BaLuF5 (P4/mmm)

This crystal was modelled from BaYF5 (P4/mmm) by replacing Y by Lu.

How was it computed?
We optimised the atoms and lattice with plane-wave r2SCAN in our DFT code, keeping the symmetry. We then ran the hybrid HSE06 (VASP) on the result. For comparison we relaxed it with PBEsol (our DFT code) and the machine-learned potential PET-MAD-S 1.6.

Computing times, on virtual CPUs of a shared AMD EPYC server
Method | k-points | One run
r2SCAN (our DFT code) | 7×7×4 | 31 s on 1 CPU
PBEsol (our DFT code) | 7×7×4 | 18 s on 1 CPU
r2SCAN (our DFT code, second run) | 7×7×4 | 16 s on 1 CPU
B1WC (VASP) | 4×4×2 | not given
HSE06 (VASP) | 4×4×2 | not given
PET-MAD-S 1.6 | n/a | under 1 s on 1 CPU
One run is the wall time to compute the 7-atom cell from scratch, at fixed geometry with those k-points, plus any analysis of its bands, orbitals and charges, which differs between methods.

Where are the atoms?
The crystal is tetragonal (P4/mmm). Its primitive cell in POSCAR format:
BaLuF5
1.0
-3.8074 0 0
0 -3.8074 0
0 0 6.6362
F Lu Ba
5 1 1
Direct
0.5 0.5 0
0 0.5 0.3162
0 0.5 0.6838
0.5 0 0.3162
0.5 0 0.6838
0.5 0.5 0.5
0 0 0

Lu has 8 F at 2.26 Å.

What is known of its stability?
At 0 K, r2SCAN finds no imaginary vibration at the zone centre, though PET-MAD-S 1.6 finds it unstable, with imaginary vibration in a supercell of 56 atoms (down to 63i cm⁻¹).

What does the calculation predict?
Property | r2SCAN | HSE06 | PBEsol | PET-MAD-S 1.6
Band gap (eV) | 7.26 | 8.78 | 6.53 | n/a
Formation energy (eV/atom) | −4.309 | n/a | −3.981 | −4.350
Volume per atom (Å³) | 13.74 | n/a | 13.54 | 13.72
Mean static permittivity | 11.9 | n/a | 13.5 | n/a
Bulk modulus (GPa) | n/a | n/a | 97 | 96
Harmonic-mean electron mass (m_e) | 0.662 | n/a | 0.651 | n/a
Harmonic-mean hole mass (m_e) | 2.66 | n/a | 2.54 | n/a
Long-wavelength refractive index | 1.61 | n/a | 1.66 | n/a
Shear modulus (GPa) | n/a | n/a | 51 | 51

In r2SCAN the gap is indirect; the valence edge is mainly F p; the conduction edge is mainly Ba d. HLE16 in the program VASP disagrees on the harmonic-mean electron mass, giving 1.002 m_e.